Crystal record: PdNiGe (P63/mmc)

PdNiGe was modelled from PtNiGe (P63/mmc; itself made from Ni2Si by substitution) by replacing Pt by Pd.

Method
Structure relaxed by PBEsol in the program VASP. Relaxed separately: the machine-learned potential SevenNet-l3i5.

Computing times, on virtual CPUs of a shared server
Method | k-points | One run
PBEsol (VASP) | 11×11×7 | 2 min on 1 CPU
SevenNet-l3i5 | n/a | 1.5 s on 1 CPU
One run is the wall time to compute the 6-atom cell from scratch, at fixed geometry with those k-points, plus any analysis of its bands, orbitals and charges, which differs between methods.

A machine-learned potential finds that this structure, once disturbed, distorts and gains at least 89 meV per atom. The density of states is a broadened average over interpolated bands, and can be 20% or more from the value at the Fermi level itself. The properties listed below are for a state with no moment on Ni.

Structure
{"space_group": "P63/mmc (No. 194)", "abc_angstrom": [4.063, 4.063, 5.456], "angles": [90, 90, 120], "sites": [["Ni", "2c", 0.3333, 0.6667, 0.25], ["Ge", "2d", 0.6667, 0.3333, 0.25], ["Pd", "2a", 0, 0, 0]]}

Properties
Formation energy (eV/atom): PBEsol gives −0.394, SevenNet-l3i5 gives −0.379
Volume per atom (Å³): PBEsol gives 13.00, SevenNet-l3i5 gives 13.63
Bulk modulus (GPa): SevenNet-l3i5 gives 158
Density of states at E_F (states/eV per atom): PBEsol gives 0.56

It has no band gap in PBEsol, and the states at the Fermi level are mainly Ni d and Pd d.

Stability
At 0 K, SevenNet-l3i5 finds it unstable, with imaginary vibration at the zone centre (down to 52i cm⁻¹).